Relaxed structures: MgCd5Se2Te4

One point defect at a time was put into MgCd5Se2Te4: Se vacancy (site 1 of 2); Se vacancy (site 2 of 2); Cd vacancy (site 5 of 5). The perfect cell has 36 atoms. Its lattice was held, and the atoms relaxed.

MgCd5Se2Te4 (P3m1), relaxed in r2SCAN+D3(BJ)-ATM:
{"group": "P3m1", "cell": {"a": 4.506, "c": 22.081}, "sites": [["Cd", "1a", 0, 0, 0.1677], ["Cd", "1a", 0, 0, 0.839], ["Cd", "1b", "1/3", "2/3", 0.0138], ["Cd", "1b", "1/3", "2/3", 0.3209], ["Cd", "1b", "1/3", "2/3", 0.6645], ["Mg", "1a", 0, 0, 0.4943], ["Se", "1a", 0, 0, 0.0474], ["Se", "1b", "1/3", "2/3", 0.201], ["Te", "1a", 0, 0, 0.368], ["Te", "1a", 0, 0, 0.7112], ["Te", "1b", "1/3", "2/3", 0.5367], ["Te", "1b", "1/3", "2/3", 0.8855]]}

A neutral Se vacancy (site 1 of 2) in MgCd5Se2Te4 (P3m1), 36-atom cell, relaxed in r2SCAN:
{"group": "P31m", "cell": {"a": 7.844, "c": 22.177}, "sites": [["Cd", "1a", 0, 0, 0.0139], ["Cd", "1a", 0, 0, 0.2743], ["Cd", "1a", 0, 0, 0.6669], ["Cd", "2b", "1/3", "2/3", 0.022], ["Cd", "2b", "1/3", "2/3", 0.3282], ["Cd", "2b", "1/3", "2/3", 0.6597], ["Cd", "3c", 0, 0.324, 0.1775], ["Cd", "3c", 0, 0.3383, 0.8405], ["Mg", "3c", 0, 0.3249, 0.4872], ["Se", "2b", "1/3", "2/3", 0.2055], ["Se", "3c", 0, 0.3264, 0.0562], ["Te", "1a", 0, 0, 0.5381], ["Te", "1a", 0, 0, 0.8857], ["Te", "2b", "1/3", "2/3", 0.5303], ["Te", "2b", "1/3", "2/3", 0.8916], ["Te", "3c", 0, 0.3052, 0.3592], ["Te", "3c", 0, 0.3377, 0.7114]]}

A neutral Se vacancy (site 1 of 2) in MgCd5Se2Te4 (P3m1), 36-atom cell, relaxed in PBEsol:
{"group": "P31m", "cell": {"a": 7.772, "c": 21.992}, "sites": [["Cd", "1a", 0, 0, 0.0139], ["Cd", "1a", 0, 0, 0.2717], ["Cd", "1a", 0, 0, 0.6684], ["Cd", "2b", "1/3", "2/3", 0.0224], ["Cd", "2b", "1/3", "2/3", 0.3279], ["Cd", "2b", "1/3", "2/3", 0.6598], ["Cd", "3c", 0, 0.3218, 0.1781], ["Cd", "3c", 0, 0.3386, 0.8408], ["Mg", "3c", 0, 0.3234, 0.4866], ["Se", "2b", "1/3", "2/3", 0.2056], ["Se", "3c", 0, 0.3262, 0.0564], ["Te", "1a", 0, 0, 0.5398], ["Te", "1a", 0, 0, 0.8855], ["Te", "2b", "1/3", "2/3", 0.5306], ["Te", "2b", "1/3", "2/3", 0.8919], ["Te", "3c", 0, 0.3016, 0.3575], ["Te", "3c", 0, 0.3386, 0.7117]]}

A neutral Se vacancy (site 1 of 2) in MgCd5Se2Te4 (P3m1), 36-atom cell, relaxed in r2SCAN+D3(BJ)-ATM:
{"group": "P31m", "cell": {"a": 7.805, "c": 22.081}, "sites": [["Cd", "1a", 0, 0, 0.0134], ["Cd", "1a", 0, 0, 0.2739], ["Cd", "1a", 0, 0, 0.6675], ["Cd", "2b", "1/3", "2/3", 0.0232], ["Cd", "2b", "1/3", "2/3", 0.3272], ["Cd", "2b", "1/3", "2/3", 0.6591], ["Cd", "3c", 0, 0.3183, 0.1783], ["Cd", "3c", 0, 0.3394, 0.8406], ["Mg", "3c", 0, 0.3241, 0.4868], ["Se", "2b", "1/3", "2/3", 0.2048], ["Se", "3c", 0, 0.3254, 0.0567], ["Te", "1a", 0, 0, 0.5384], ["Te", "1a", 0, 0, 0.8852], ["Te", "2b", "1/3", "2/3", 0.5297], ["Te", "2b", "1/3", "2/3", 0.8924], ["Te", "3c", 0, 0.3041, 0.3587], ["Te", "3c", 0, 0.3385, 0.7114]]}

A neutral Se vacancy (site 2 of 2) in MgCd5Se2Te4 (P3m1), 36-atom cell, relaxed in r2SCAN:
35
Lattice="6.7927 -3.9218 0 -6.7927 -3.9218 0 0 0 -22.1774" pbc="T T T"
Te -4.59 -2.762 -19.876
Te 4.563 -2.762 -19.876
Te -0.014 -2.674 -19.619
Cd -2.322 -4.082 -18.771
Cd 2.295 -4.082 -18.771
Cd -0.014 -7.829 -18.586
Te -2.301 -3.989 -15.892
Te 2.274 -3.989 -15.892
Te -0.014 -0.043 -15.765
Cd -0.014 -2.712 -14.818
Cd -4.512 -2.647 -14.741
Cd 4.485 -2.647 -14.741
Te -2.298 -6.503 -11.889
Te 2.271 -6.503 -11.889
Te -0.014 -2.618 -11.949
Mg -0.014 -7.835 -10.984
Mg -2.262 -3.886 -10.875
Mg 2.235 -3.886 -10.875
Te -0.014 -7.758 -8.164
Te -2.25 -3.804 -8.037
Te 2.223 -3.804 -8.037
Cd -2.24 -6.457 -7.03
Cd 2.213 -6.457 -7.03
Cd -0.014 -2.439 -6.907
Se -2.233 -6.398 -4.357
Se 2.206 -6.398 -4.357
Se -0.014 -2.287 -4.232
Cd -2.244 -3.743 -3.716
Cd 2.217 -3.743 -3.716
Cd -0.014 -7.448 -3.002
Se -2.393 -3.998 -1.053
Se 2.366 -3.998 -1.053
Cd -1.821 -6.641 -0.622
Cd 1.793 -6.641 -0.622
Cd -0.014 -3.303 -0.163

A neutral Se vacancy (site 2 of 2) in MgCd5Se2Te4 (P3m1), 36-atom cell, relaxed in PBEsol:
35
Lattice="6.7304 -3.8858 0 -6.7304 -3.8858 0 0 0 -21.9916" pbc="T T T"
Te -4.549 -2.751 -19.728
Te 4.522 -2.751 -19.728
Te -0.013 -2.65 -19.445
Cd -2.299 -4.059 -18.632
Cd 2.273 -4.059 -18.632
Cd -0.013 -7.755 -18.433
Te -2.285 -3.955 -15.781
Te 2.258 -3.955 -15.781
Te -0.013 -0.041 -15.639
Cd -0.013 -2.693 -14.728
Cd -4.468 -2.622 -14.635
Cd 4.442 -2.622 -14.635
Te -0.013 -2.603 -11.887
Te -2.281 -6.444 -11.813
Te 2.254 -6.444 -11.813
Mg 6.717 -3.884 -10.904
Mg -2.238 -3.852 -10.776
Mg 2.211 -3.852 -10.776
Te -0.013 -7.681 -8.086
Te -2.227 -3.763 -7.942
Te 2.2 -3.763 -7.942
Cd -2.218 -6.395 -6.956
Cd 2.191 -6.395 -6.956
Cd -0.013 -2.405 -6.83
Se -2.214 -6.328 -4.303
Se 2.188 -6.328 -4.303
Se -0.013 -2.249 -4.175
Cd -2.223 -3.698 -3.651
Cd 2.196 -3.698 -3.651
Cd -0.013 -7.383 -2.999
Se -2.388 -3.966 -1.019
Se 2.361 -3.966 -1.019
Cd -1.743 -6.573 -0.623
Cd 1.716 -6.573 -0.623
Cd -0.013 -3.288 -0.152

A neutral Se vacancy (site 2 of 2) in MgCd5Se2Te4 (P3m1), 36-atom cell, relaxed in r2SCAN+D3(BJ)-ATM:
35
Lattice="6.759 -3.9023 0 -6.759 -3.9023 0 0 0 -22.081" pbc="T T T"
Te -4.572 -2.746 -19.799
Te 4.545 -2.746 -19.799
Te -0.013 -2.64 -19.547
Cd -2.307 -4.055 -18.705
Cd 2.28 -4.055 -18.705
Cd -0.013 -7.778 -18.491
Te -2.291 -3.965 -15.837
Te 2.264 -3.965 -15.837
Te -0.013 -0.037 -15.685
Cd -0.013 -2.702 -14.758
Cd -4.483 -2.626 -14.676
Cd 4.457 -2.626 -14.676
Te -0.013 -2.607 -11.901
Te -2.29 -6.467 -11.836
Te 2.263 -6.467 -11.836
Mg -0.013 -7.796 -10.945
Mg -2.249 -3.865 -10.821
Mg 2.222 -3.865 -10.821
Te -0.013 -7.723 -8.138
Te -2.236 -3.785 -7.996
Te 2.209 -3.785 -7.996
Cd -2.225 -6.429 -6.997
Cd 2.199 -6.429 -6.997
Cd -0.013 -2.423 -6.863
Se -2.214 -6.375 -4.334
Se 2.187 -6.375 -4.334
Se -0.013 -2.276 -4.196
Cd -2.241 -3.731 -3.69
Cd 2.214 -3.731 -3.69
Cd -0.013 -7.439 -2.988
Se -2.392 -3.986 -1.038
Se 2.365 -3.986 -1.038
Cd -1.778 -6.623 -0.621
Cd 1.751 -6.623 -0.621
Cd -0.013 -3.263 -0.184

A neutral Cd vacancy (site 5 of 5) in MgCd5Se2Te4 (P3m1), 36-atom cell, spin-polarized, relaxed in r2SCAN:
{"group": "P31m", "cell": {"a": 7.844, "c": 22.177}, "sites": [["Cd", "1a", 0, 0, 0.8394], ["Cd", "2b", "1/3", "2/3", 0.1697], ["Cd", "2b", "1/3", "2/3", 0.8415], ["Cd", "3c", 0, 0.6657, 0.664], ["Cd", "3c", 0, 0.6661, 0.3141], ["Cd", "3c", 0, 0.6729, 0.0206], ["Mg", "1a", 0, 0, 0.4919], ["Mg", "2b", "1/3", "2/3", 0.4926], ["Se", "1a", 0, 0, 0.0531], ["Se", "2b", "1/3", "2/3", 0.0471], ["Se", "3c", 0, 0.6607, 0.1975], ["Te", "1a", 0, 0, 0.3654], ["Te", "1a", 0, 0, 0.7114], ["Te", "2b", "1/3", "2/3", 0.3663], ["Te", "2b", "1/3", "2/3", 0.7127], ["Te", "3c", 0, 0.6668, 0.5364], ["Te", "3c", 0, 0.6685, 0.8879]]}

A neutral Cd vacancy (site 5 of 5) in MgCd5Se2Te4 (P3m1), 36-atom cell, spin-polarized, relaxed in PBEsol:
{"group": "P31m", "cell": {"a": 7.772, "c": 21.992}, "sites": [["Cd", "1a", 0, 0, 0.8396], ["Cd", "2b", "1/3", "2/3", 0.1691], ["Cd", "2b", "1/3", "2/3", 0.8419], ["Cd", "3c", 0, 0.6654, 0.313], ["Cd", "3c", 0, 0.6655, 0.6647], ["Cd", "3c", 0, 0.6775, 0.0209], ["Mg", "1a", 0, 0, 0.4911], ["Mg", "2b", "1/3", "2/3", 0.4922], ["Se", "1a", 0, 0, 0.0583], ["Se", "2b", "1/3", "2/3", 0.0464], ["Se", "3c", 0, 0.6631, 0.1962], ["Te", "1a", 0, 0, 0.3639], ["Te", "1a", 0, 0, 0.7118], ["Te", "2b", "1/3", "2/3", 0.3651], ["Te", "2b", "1/3", "2/3", 0.7134], ["Te", "3c", 0, 0.667, 0.5373], ["Te", "3c", 0, 0.6687, 0.8885]]}

A neutral Cd vacancy (site 5 of 5) in MgCd5Se2Te4 (P3m1), 36-atom cell, spin-polarized, relaxed in r2SCAN+D3(BJ)-ATM:
{"group": "P31m", "cell": {"a": 7.805, "c": 22.081}, "sites": [["Cd", "1a", 0, 0, 0.839], ["Cd", "2b", "1/3", "2/3", 0.1698], ["Cd", "2b", "1/3", "2/3", 0.8421], ["Cd", "3c", 0, 0.665, 0.6639], ["Cd", "3c", 0, 0.6671, 0.3132], ["Cd", "3c", 0, 0.6746, 0.0215], ["Mg", "1a", 0, 0, 0.4919], ["Mg", "2b", "1/3", "2/3", 0.4919], ["Se", "1a", 0, 0, 0.0561], ["Se", "2b", "1/3", "2/3", 0.0469], ["Se", "3c", 0, 0.6652, 0.1964], ["Te", "1a", 0, 0, 0.3655], ["Te", "1a", 0, 0, 0.7112], ["Te", "2b", "1/3", "2/3", 0.3656], ["Te", "2b", "1/3", "2/3", 0.7132], ["Te", "3c", 0, 0.6664, 0.5362], ["Te", "3c", 0, 0.6692, 0.8887]]}
